AgAu4SbSn2 (Pmm2)

AgAu4SbSn2 was modelled from AgAu4InSn2 (Pmm2; itself made from Au3In by substitution) by replacing In by Sb.

PBEsol: plane-wave DFT (VASP), gave the structure
PET-MAD-S 1.6: machine-learned potential, relaxed for itself
r2SCAN: meta-GGA DFT (VASP), relaxed for itself
SG4: plane-wave DFT (VASP), relaxed for itself

Computing times, on virtual CPUs of a shared Intel Xeon server
Method | k-points | One run
PBEsol (VASP) | 7×6×8 | 3.9 min on 1 CPU
SG4 (VASP) | 7×6×8 | 4.5 min on 1 CPU
r2SCAN (VASP) | 7×6×8 | 3.5 min on 4 CPUs
PET-MAD-S 1.6 | n/a | under 1 s on 1 CPU
One run is the wall time to compute the 8-atom cell from scratch, at fixed geometry with those k-points, plus any analysis of its bands, orbitals and charges, which differs between methods.

A machine-learned potential finds that this structure, once disturbed, distorts and gains at least 42 meV per atom. SG4 is a GGA for solids, built on the semiclassical atom's expansion to fourth order. The density of states is a broadened average over interpolated bands, and can be 20% or more from the value at the Fermi level itself.

{"space_group": "Pmm2 (No. 25)", "abc_angstrom": [5.471, 6.628, 4.629], "angles": [90, 90, 90], "sites": [["Ag", "1a", 0, 0, 0.5702], ["Sb", "1d", 0.5, 0.5, 0.4], ["Sn", "2g", 0, 0.2487, 0.0737], ["Au", "1b", 0, 0.5, 0.5728], ["Au", "1c", 0.5, 0, 0.444], ["Au", "2h", 0.5, 0.2272, 0.9328]]}

At 0 K, PET-MAD-S 1.6 finds a vibration that is very soft or unstable.

Property | PBEsol | PET-MAD-S 1.6 | r2SCAN | SG4
Formation energy (eV/atom) | 0.012 | 0.082 | 0.043 | −0.005
Volume per atom (Å³) | 20.98 | 22.05 | 22.48 | 20.28
Density of states at E_F (states/eV per atom) | 0.33 | n/a | 0.31 | 0.35

It has no band gap in PBEsol.